Relaxed structures: Ta4Ga2N

One point defect at a time was put into Ta4Ga2N: N vacancy; Ga vacancy; Ta vacancy (15-fold site). The perfect cell has 28 atoms. Its lattice was held, and the atoms relaxed.

Ta4Ga2N (Pbam), relaxed in PBEsol:
{"group": "Pbam", "cell": {"a": 7.17, "b": 9.811, "c": 3.029}, "sites": [["Ga", "4g", 0.0613, 0.3731, 0], ["N", "2b", 0, 0, 0.5], ["Ta", "4g", 0.1812, 0.0795, 0], ["Ta", "4h", 0.1389, 0.8033, 0.5]]}

A neutral N vacancy in Ta4Ga2N (Pbam), 28-atom cell, relaxed in r2SCAN:
{"group": "P2/m", "cell": {"a": 7.205, "b": 6.078, "c": 9.864, "beta": 90.0}, "sites": [["Ga", "4o", 0.0616, 0.2451, 0.375], ["Ga", "4o", 0.4375, 0.2547, 0.8726], ["N", "1a", 0, 0, 0], ["N", "1g", 0.5, 0, 0.5], ["N", "1h", 0.5, 0.5, 0.5], ["Ta", "2m", 0.1367, 0, 0.8059], ["Ta", "2m", 0.3592, 0, 0.3041], ["Ta", "2n", 0.1282, 0.5, 0.8043], ["Ta", "2n", 0.3577, 0.5, 0.3046], ["Ta", "4o", 0.1836, 0.2487, 0.0802], ["Ta", "4o", 0.318, 0.2509, 0.5818]]}

A neutral N vacancy in Ta4Ga2N (Pbam), 28-atom cell, relaxed in PBEsol:
{"group": "P2/m", "cell": {"a": 7.17, "b": 6.057, "c": 9.811, "beta": 90.0}, "sites": [["Ga", "4o", 0.0606, 0.245, 0.3745], ["Ga", "4o", 0.4383, 0.2545, 0.8728], ["N", "1a", 0, 0, 0], ["N", "1g", 0.5, 0, 0.5], ["N", "1h", 0.5, 0.5, 0.5], ["Ta", "2m", 0.1377, 0, 0.8066], ["Ta", "2m", 0.3594, 0, 0.3043], ["Ta", "2n", 0.1291, 0.5, 0.8057], ["Ta", "2n", 0.3575, 0.5, 0.3046], ["Ta", "4o", 0.1824, 0.2495, 0.0801], ["Ta", "4o", 0.3187, 0.251, 0.5811]]}

A neutral Ga vacancy in Ta4Ga2N (Pbam), 28-atom cell, relaxed in r2SCAN:
27
Lattice="0 0 6.0782 7.2048 0 0 0 9.8637 0" pbc="T T T"
Ta 1.297 0.754 0
Ga 4.032 1.23 0
Ta 4.879 4.125 0
Ta 2.324 5.7 0
Ga 6.767 6.148 0
Ga 3.158 8.596 0
Ta 5.888 9.096 0
Ta 2.566 3.021 1.449
Ta 6.219 1.961 1.472
N 3.628 4.95 1.533
Ta 4.625 6.883 1.53
Ta 0.989 7.893 1.518
N 0.019 9.853 1.526
Ta 1.289 0.832 3.039
Ga 4.032 1.319 3.039
Ga 0.444 3.657 3.039
Ta 4.922 4.122 3.039
Ta 2.281 5.689 3.039
Ga 6.778 6.141 3.039
Ga 3.149 8.634 3.039
Ta 5.888 9.11 3.039
N 3.628 4.95 4.545
Ta 4.625 6.883 4.548
Ta 6.219 1.961 4.607
Ta 2.566 3.021 4.629
Ta 0.989 7.893 4.561
N 0.019 9.853 4.552

A neutral Ga vacancy in Ta4Ga2N (Pbam), 28-atom cell, relaxed in PBEsol:
27
Lattice="0 0 6.0572 7.1697 0 0 0 9.8109 0" pbc="T T T"
Ta 1.295 0.742 0
Ga 4.012 1.232 0
Ta 4.856 4.107 0
Ta 2.306 5.667 0
Ga 6.752 6.081 0
Ga 3.153 8.547 0
Ta 5.867 9.047 0
Ta 2.54 3.008 1.445
Ta 6.2 1.953 1.463
N 3.6 4.916 1.526
Ta 4.602 6.833 1.521
Ta 0.986 7.862 1.509
N 0.013 9.805 1.522
Ta 1.285 0.819 3.029
Ga 4.015 1.318 3.029
Ga 0.431 3.649 3.029
Ta 4.887 4.104 3.029
Ta 2.277 5.665 3.029
Ga 6.746 6.122 3.029
Ga 3.142 8.585 3.029
Ta 5.862 9.064 3.029
N 3.6 4.916 4.531
Ta 4.602 6.833 4.536
Ta 0.986 7.862 4.548
N 0.013 9.805 4.535
Ta 6.2 1.953 4.594
Ta 2.54 3.008 4.612

A neutral Ta vacancy (15-fold site) in Ta4Ga2N (Pbam), 28-atom cell, relaxed in r2SCAN:
27
Lattice="0 0 6.0782 7.2048 0 0 0 9.8637 0" pbc="T T T"
Ta 1.273 0.741 0.014
Ga 0.446 3.703 0.017
Ta 5.929 9.07 0.032
Ga 3.069 8.529 0.098
Ga 6.862 6.309 0.161
N 7.179 0.046 1.52
Ta 6.136 1.999 1.52
Ta 2.624 2.97 1.52
N 3.604 4.914 1.52
Ta 4.606 6.842 1.52
Ga 6.862 6.309 2.878
Ga 3.069 8.529 2.941
Ta 1.273 0.741 3.025
Ga 4.021 1.197 3.05
Ga 0.446 3.703 3.022
Ta 4.922 4.183 3.048
Ta 5.929 9.07 3.007
Ta 2.302 5.731 3.055
Ta 6.207 1.95 4.559
Ta 2.599 2.986 4.559
N 3.569 4.958 4.559
Ta 4.694 6.863 4.559
Ta 1.008 7.884 4.559
N 7.196 9.831 4.559
Ga 4.021 1.197 6.068
Ta 4.922 4.183 6.07
Ta 2.302 5.731 6.062

A neutral Ta vacancy (15-fold site) in Ta4Ga2N (Pbam), 28-atom cell, relaxed in PBEsol:
27
Lattice="0 0 6.0572 7.1697 0 0 0 9.8109 0" pbc="T T T"
Ta 1.265 0.737 0.014
Ga 0.437 3.681 0.012
Ta 5.904 9.025 0.034
Ga 3.057 8.485 0.1
Ga 6.83 6.274 0.154
N 7.152 0.037 1.514
Ta 6.107 1.98 1.514
Ta 2.609 2.961 1.514
N 3.585 4.892 1.514
Ta 4.585 6.802 1.514
Ga 6.83 6.274 2.874
Ga 3.057 8.485 2.929
Ta 1.265 0.737 3.014
Ga 3.997 1.192 3.042
Ga 0.437 3.681 3.017
Ta 4.894 4.161 3.034
Ta 2.294 5.697 3.043
Ta 5.904 9.025 2.995
Ta 6.176 1.927 4.543
Ta 2.588 2.981 4.543
N 3.561 4.932 4.543
Ta 4.665 6.822 4.543
Ta 1.003 7.852 4.543
N 7.161 9.781 4.543
Ga 3.997 1.192 6.044
Ta 2.294 5.697 6.043
Ta 4.894 4.161 6.052
